Relaxed structures: Hf6ZnGa2

One point defect at a time was put into Hf6ZnGa2: Zn-on-Ga antisite; Hf-on-Ga antisite; Ga-on-Hf antisite (4-fold site). The perfect cell has 27 atoms. Its lattice was held, and the atoms relaxed.

Hf6ZnGa2 (P-62m), relaxed in r2SCAN (VASP):
{"group": "P-62m", "cell": {"a": 7.711, "c": 3.422}, "sites": [["Ga", "2d", "1/3", "2/3", 0.5], ["Hf", "3f", 0, 0.6036, 0], ["Hf", "3g", 0, 0.2679, 0.5], ["Zn", "1a", 0, 0, 0]]}

Hf6ZnGa2 (P-62m), relaxed in PBEsol (GPAW):
{"group": "P-62m", "cell": {"a": 7.705, "c": 3.384}, "sites": [["Ga", "2d", "1/3", "2/3", 0.5], ["Hf", "3f", 0, 0.6049, 0], ["Hf", "3g", 0, 0.2697, 0.5], ["Zn", "1a", 0, 0, 0]]}

A neutral Zn-on-Ga antisite in Hf6ZnGa2 (P-62m), 27-atom cell, relaxed in r2SCAN (VASP):
{"group": "P-6", "cell": {"a": 7.711, "c": 10.266}, "sites": [["Ga", "1c", "1/3", "2/3", 0], ["Ga", "2h", "1/3", "2/3", 0.3359], ["Ga", "2i", "2/3", "1/3", 0.3301], ["Hf", "3j", 0.2721, 0.002, 0], ["Hf", "3k", 0.3975, 0.3952, 0.5], ["Hf", "6l", 0.0022, 0.6053, 0.1669], ["Hf", "6l", 0.2686, 0.0013, 0.332], ["Zn", "1b", 0, 0, 0.5], ["Zn", "1e", "2/3", "1/3", 0], ["Zn", "2g", 0, 0, 0.1644]]}

A neutral Zn-on-Ga antisite in Hf6ZnGa2 (P-62m), 27-atom cell, relaxed in PBEsol (GPAW):
{"group": "P-6", "cell": {"a": 7.705, "c": 10.152}, "sites": [["Ga", "1c", "1/3", "2/3", 0], ["Ga", "2h", "1/3", "2/3", 0.3348], ["Ga", "2i", "2/3", "1/3", 0.3327], ["Hf", "3j", 0.2755, 0.0026, 0], ["Hf", "3k", 0.3951, 0.3944, 0.5], ["Hf", "6l", 0.0008, 0.6059, 0.1672], ["Hf", "6l", 0.27, 0.0011, 0.3317], ["Zn", "1b", 0, 0, 0.5], ["Zn", "1e", "2/3", "1/3", 0], ["Zn", "2g", 0, 0, 0.1631]]}

A neutral Hf-on-Ga antisite in Hf6ZnGa2 (P-62m), 27-atom cell, relaxed in r2SCAN (VASP):
{"group": "P-6", "cell": {"a": 7.711, "c": 10.266}, "sites": [["Ga", "1c", "1/3", "2/3", 0], ["Ga", "2h", "1/3", "2/3", 0.3494], ["Ga", "2i", "2/3", "1/3", 0.3205], ["Hf", "1e", "2/3", "1/3", 0], ["Hf", "3j", 0.004, 0.2647, 0], ["Hf", "3k", 0.4034, 0.3894, 0.5], ["Hf", "6l", 0.018, 0.6127, 0.1677], ["Hf", "6l", 0.2707, 0.0029, 0.3319], ["Zn", "1b", 0, 0, 0.5], ["Zn", "2g", 0, 0, 0.1716]]}

A neutral Hf-on-Ga antisite in Hf6ZnGa2 (P-62m), 27-atom cell, relaxed in PBEsol (GPAW):
{"group": "P-6", "cell": {"a": 7.705, "c": 10.152}, "sites": [["Ga", "1c", "1/3", "2/3", 0], ["Ga", "2h", "1/3", "2/3", 0.3479], ["Ga", "2i", "2/3", "1/3", 0.3216], ["Hf", "1e", "2/3", "1/3", 0], ["Hf", "3j", 0.0031, 0.2651, 0], ["Hf", "3k", 0.4014, 0.3885, 0.5], ["Hf", "6l", 0.0161, 0.6138, 0.1677], ["Hf", "6l", 0.2725, 0.0024, 0.3321], ["Zn", "1b", 0, 0, 0.5], ["Zn", "2g", 0, 0, 0.1724]]}

A neutral Ga-on-Hf antisite (4-fold site) in Hf6ZnGa2 (P-62m), 27-atom cell, relaxed in r2SCAN (VASP):
{"group": "Amm2", "cell": {"a": 10.266, "b": 13.356, "c": 7.711}, "sites": [["Ga", "2a", 0, 0, 0.2747], ["Ga", "4d", 0, 0.1714, 0.4995], ["Ga", "8f", 0.3287, 0.1653, 0.4991], ["Hf", "2b", 0.5, 0, 0.6057], ["Hf", "4c", 0.159, 0, 0.5972], ["Hf", "4c", 0.3375, 0, 0.2638], ["Hf", "4d", 0, 0.136, 0.8541], ["Hf", "4e", 0.5, 0.2024, 0.1972], ["Hf", "8f", 0.1672, 0.1967, 0.199], ["Hf", "8f", 0.328, 0.1307, 0.8699], ["Zn", "2b", 0.5, 0, 0.995], ["Zn", "4c", 0.1534, 0, 0.0146]]}

A neutral Ga-on-Hf antisite (4-fold site) in Hf6ZnGa2 (P-62m), 27-atom cell, relaxed in PBEsol (GPAW):
{"group": "Amm2", "cell": {"a": 10.152, "b": 13.345, "c": 7.705}, "sites": [["Ga", "2a", 0, 0, 0.7229], ["Ga", "4d", 0, 0.1702, 0.5018], ["Ga", "8f", 0.3294, 0.1654, 0.5007], ["Hf", "2b", 0.5, 0, 0.3935], ["Hf", "4c", 0.1599, 0, 0.3998], ["Hf", "4c", 0.3355, 0, 0.7339], ["Hf", "4d", 0, 0.1372, 0.1464], ["Hf", "4e", 0.5, 0.2012, 0.803], ["Hf", "8f", 0.1678, 0.1964, 0.8024], ["Hf", "8f", 0.3282, 0.1315, 0.1313], ["Zn", "2b", 0.5, 0, 0.0027], ["Zn", "4c", 0.1529, 0, 0.9867]]}
